Relaxed structures: PuRh3B2

Superlattices of PuRh3B2 and PuIr3B2 were built with (0001) interfaces. Each has n planes of Rh and then n of Ir, and n was varied. Indices refer to the conventional cell of the ordered crystal (P6/mmm). Each stands free: its atoms and lattice relaxed, so the two kinds of layer share one in-plane lattice. The two pure crystals are given unstrained, in the same structure.

PuRh3B2 (P6/mmm), spin-polarized, relaxed in PBEsol:
{"group": "P6/mmm", "cell": {"a": 5.548, "c": 2.896}, "sites": [["B", "2d", "1/3", "2/3", 0.5], ["Pu", "1b", 0, 0, 0.5], ["Rh", "3f", 0, 0.5, 0]]}

Pu2Ir3Rh3B4 (P6/mmm), 2 + 2 superlattice, spin-polarized, relaxed in PBEsol:
{"group": "P6/mmm", "cell": {"a": 5.586, "c": 11.564}, "sites": [["B", "2c", "1/3", "2/3", 0], ["B", "2d", "1/3", "2/3", 0.5], ["B", "4h", "1/3", "2/3", 0.252], ["Ir", "6i", 0, 0.5, 0.1262], ["Pu", "1a", 0, 0, 0], ["Pu", "1b", 0, 0, 0.5], ["Pu", "2e", 0, 0, 0.2516], ["Rh", "6i", 0, 0.5, 0.3761]]}

PuIr3B2 (P6/mmm), spin-polarized, relaxed in PBEsol:
{"group": "P6/mmm", "cell": {"a": 5.619, "c": 2.892}, "sites": [["B", "2d", "1/3", "2/3", 0.5], ["Ir", "3f", 0, 0.5, 0], ["Pu", "1b", 0, 0, 0.5]]}
